Crystal record: InAg3O2 (Cmce)

This crystal was modelled from InCu3O2 (Cmce; itself made from Cu2O by substitution) by replacing Cu by Ag.

Method
We optimised the atoms and lattice with plane-wave PBEsol in VASP, keeping the symmetry.

Computing times, on virtual CPUs of a shared server
Method | k-points | One run
PBEsol (VASP) | 6×6×3 | 4.2 min on 1 CPU
One run is the wall time to compute the 12-atom cell from scratch, at fixed geometry with those k-points, plus any analysis of its bands, orbitals and charges, which differs between methods.

A machine-learned potential finds that this structure, once disturbed, distorts and gains at least 17 meV per atom. The density of states is a broadened average over interpolated bands, and can be 20% or more from the value at the Fermi level itself.

Structure
data_InAg3O2
_symmetry_space_group_name_H-M 'Cmce'
_symmetry_Int_Tables_number 64
_cell_length_a 6.276
_cell_length_b 7.765
_cell_length_c 9.113
_cell_angle_alpha 90
_cell_angle_beta 90
_cell_angle_gamma 90
loop_
_atom_site_label
_atom_site_fract_x
_atom_site_fract_y
_atom_site_fract_z
O1 0 0.2333 0.3959
Ag1 0 0 0.5
Ag2 0.25 0.2136 0.25
In1 0 0 0

Stability
At 0 K, PBEsol finds it unstable, with imaginary vibration at the zone centre (down to 37i cm⁻¹).

Properties
Property | PBEsol
Formation energy (eV/atom) | −0.193
Volume per atom (Å³) | 18.50
Density of states within 0.4 eV of E_F (states/eV per atom) | 0.12
Highest phonon at Γ (cm⁻¹) | 508

It has no band gap in PBEsol. Local-orbital LDA in the program SIESTA has no result, as its relaxation didn't settle in 14 steps. The machine-learned potential SevenNet-0 has no result, as its cell changes shape by over a third as it relaxes.